Relaxed structures: In4AlAs3Sb2

Films of In4AlAs3Sb2 with (11-20) faces were cut to different thicknesses. Each has the bulk's composition, and bare surfaces. Indices refer to the conventional cell of the ordered crystal (R3m). The in-plane lattice was held at the bulk's, and all atoms relaxed.

In4AlAs3Sb2 (R3m), relaxed in r2SCAN:
{"group": "R3m", "cell": {"a": 4.383, "c": 53.981}, "sites": [["Al", "3a", 0, 0, 0.6515], ["As", "3a", 0, 0, 0.1997], ["As", "3a", 0, 0, 0.8016], ["As", "3a", 0, 0, 0.9971], ["In", "3a", 0, 0, 0.0463], ["In", "3a", 0, 0, 0.2485], ["In", "3a", 0, 0, 0.4524], ["In", "3a", 0, 0, 0.8507], ["Sb", "3a", 0, 0, 0.4], ["Sb", "3a", 0, 0, 0.6022]]}

In4AlAs3Sb2 (R3m), relaxed in PBEsol:
{"group": "R3m", "cell": {"a": 4.366, "c": 53.742}, "sites": [["Al", "3a", 0, 0, 0.3483], ["As", "3a", 0, 0, 0.003], ["As", "3a", 0, 0, 0.1984], ["As", "3a", 0, 0, 0.8003], ["In", "3a", 0, 0, 0.1493], ["In", "3a", 0, 0, 0.5476], ["In", "3a", 0, 0, 0.7515], ["In", "3a", 0, 0, 0.9538], ["Sb", "3a", 0, 0, 0.3977], ["Sb", "3a", 0, 0, 0.5999]]}

The (11-20) surface of In4AlAs3Sb2 (R3m), 4.4 Å film, relaxed in r2SCAN:
20
Lattice="18.1708 0.0011 0 -1.0579 7.5185 0 0 0 15.1831" pbc="T T F"
Sb 14.666 0.666 6.035
Sb 2.839 6.55 5.999
As 7.168 2.124 6.294
As 10.341 5.077 6.269
As 17.667 3.519 6.57
In 12.666 5.821 7.247
In 5.275 7.329 7.227
Al 16.926 1.301 7.288
In 9.497 2.813 7.305
In 1.881 4.277 7.363
In 2.41 0.518 7.82
In 13.195 2.062 7.936
Al 16.398 5.06 7.895
In 8.968 6.572 7.878
In 5.804 3.57 7.956
As 17.138 7.279 8.613
As 10.87 1.318 8.914
As 6.639 5.883 8.889
Sb 14.137 4.426 9.148
Sb 3.368 2.791 9.184

The (11-20) surface of In4AlAs3Sb2 (R3m), 4.4 Å film, relaxed in PBEsol:
20
Lattice="18.0903 0 0 -1.0537 7.4882 0 0 0 15.1831" pbc="T T F"
Sb 14.609 0.643 6.032
Sb 2.824 6.535 6.006
As 7.138 2.113 6.284
As 10.299 5.056 6.26
As 17.591 3.502 6.526
In 5.246 7.304 7.243
Al 16.85 1.296 7.307
In 9.454 2.805 7.314
In 12.613 5.788 7.265
In 1.863 4.272 7.365
In 2.39 0.528 7.818
In 13.139 2.043 7.918
In 5.773 3.56 7.94
Al 16.323 5.04 7.876
In 8.927 6.549 7.869
As 17.064 7.246 8.657
As 10.826 1.312 8.923
As 6.612 5.857 8.899
Sb 3.351 2.791 9.177
Sb 14.082 4.387 9.151

The (11-20) surface of In4AlAs3Sb2 (R3m), 6.5 Å film, relaxed in r2SCAN:
30
Lattice="18.1708 0.0011 0 -1.0579 7.5185 0 0 0 17.3661" pbc="T T F"
Sb 14.564 0.873 6.075
Sb 2.592 6.838 6.066
As 7.059 2.264 6.293
As 10.095 5.286 6.284
As 17.48 3.655 6.518
In 1.84 4.258 6.841
In 12.611 5.831 6.777
In 9.549 2.798 6.921
In 5.272 7.323 6.888
Al 16.987 1.31 7.079
In 2.692 0.088 8.683
As 10.903 1.33 8.683
In 13.58 1.64 8.683
Sb 3.406 2.825 8.683
In 6.243 3.197 8.683
Sb 14.104 4.409 8.683
Al 16.773 4.689 8.683
As 6.604 5.874 8.683
In 9.285 6.206 8.683
As 17.099 7.304 8.683
Al 16.987 1.31 10.287
In 9.549 2.798 10.445
In 1.84 4.258 10.525
In 5.272 7.323 10.478
In 12.611 5.831 10.589
As 17.48 3.655 10.848
As 7.059 2.264 11.073
As 10.095 5.286 11.083
Sb 14.564 0.873 11.291
Sb 2.592 6.838 11.3

The (11-20) surface of In4AlAs3Sb2 (R3m), 6.5 Å film, relaxed in PBEsol:
30
Lattice="18.0903 0 0 -1.0537 7.4882 0 0 0 17.3661" pbc="T T F"
Sb 14.491 0.879 6.081
Sb 2.576 6.815 6.076
As 7.022 2.264 6.292
As 10.04 5.275 6.283
As 17.396 3.642 6.502
In 12.549 5.817 6.805
In 9.505 2.794 6.945
In 1.831 4.245 6.87
In 5.24 7.302 6.912
Al 16.904 1.303 7.106
In 2.683 0.063 8.683
As 10.866 1.318 8.683
In 13.538 1.622 8.683
Sb 3.401 2.795 8.683
In 6.23 3.172 8.683
Sb 14.053 4.388 8.683
Al 16.723 4.646 8.683
As 6.578 5.845 8.683
In 9.252 6.17 8.683
As 17.028 7.249 8.683
Al 16.904 1.303 10.26
In 9.505 2.794 10.421
In 1.831 4.245 10.496
In 5.24 7.302 10.454
In 12.549 5.817 10.561
As 17.396 3.642 10.864
As 7.022 2.264 11.075
As 10.04 5.275 11.083
Sb 14.491 0.879 11.285
Sb 2.576 6.815 11.29

The (11-20) surface of In4AlAs3Sb2 (R3m), 8.7 Å film, relaxed in r2SCAN:
40
Lattice="18.1708 0.0011 0 -1.0579 7.5185 0 0 0 19.5492" pbc="T T F"
Sb 2.646 6.795 5.926
Sb 14.59 0.855 5.962
As 7.005 2.282 6.301
As 10.147 5.272 6.262
As 17.469 3.668 6.634
In 12.628 5.885 6.883
In 1.812 4.338 6.979
In 5.225 7.363 7.008
In 9.452 2.857 7.054
Al 16.903 1.339 7.209
In 2.602 0.194 8.389
In 13.421 1.747 8.401
In 9.251 6.293 8.54
In 6.113 3.294 8.584
Al 16.733 4.774 8.709
As 6.604 5.924 8.733
As 17.071 7.356 8.737
As 10.804 1.395 8.75
Sb 3.307 2.879 8.806
Sb 14.074 4.448 8.784
Sb 2.778 6.638 10.743
Sb 14.603 0.689 10.765
Al 17.262 1.015 10.841
As 7.133 2.165 10.816
As 17.6 3.597 10.812
As 10.275 5.154 10.799
In 9.78 2.533 11.009
In 5.585 7.053 10.965
In 12.892 5.506 11.148
In 2.073 3.953 11.16
Al 16.374 5.099 12.34
In 5.754 3.604 12.541
In 8.923 6.616 12.496
In 2.341 0.578 12.57
In 13.157 2.125 12.666
As 16.94 7.428 12.916
As 6.476 6.041 13.248
As 10.676 1.512 13.287
Sb 3.175 3.036 13.624
Sb 14.061 4.615 13.587

The (11-20) surface of In4AlAs3Sb2 (R3m), 8.7 Å film, relaxed in PBEsol:
40
Lattice="18.0903 0 0 -1.0537 7.4882 0 0 0 19.5492" pbc="T T F"
Sb 2.643 6.757 5.929
Sb 14.519 0.853 5.964
As 6.962 2.278 6.307
As 10.108 5.255 6.269
As 17.384 3.655 6.624
In 12.575 5.872 6.93
In 1.801 4.327 7.024
In 5.194 7.34 7.041
In 9.399 2.856 7.085
Al 16.804 1.339 7.257
In 2.594 0.188 8.372
In 13.36 1.743 8.389
In 9.215 6.265 8.543
In 6.085 3.277 8.592
Al 16.678 4.742 8.716
As 6.579 5.896 8.744
As 17.005 7.309 8.746
As 10.757 1.388 8.761
Sb 3.293 2.858 8.837
Sb 14.022 4.428 8.815
Sb 14.549 0.684 10.735
Sb 2.766 6.602 10.713
Al 17.205 0.998 10.833
As 7.106 2.152 10.806
As 17.532 3.565 10.803
As 10.23 5.132 10.788
In 9.742 2.521 11.006
In 5.558 7.021 10.958
In 2.067 3.932 11.177
In 12.833 5.487 11.16
Al 16.277 5.083 12.292
In 2.328 0.582 12.525
In 5.721 3.596 12.509
In 8.872 6.6 12.464
In 13.102 2.128 12.619
As 16.858 7.399 12.926
As 6.435 6.023 13.242
As 10.634 1.511 13.28
Sb 3.17 3.013 13.62
Sb 13.993 4.597 13.585
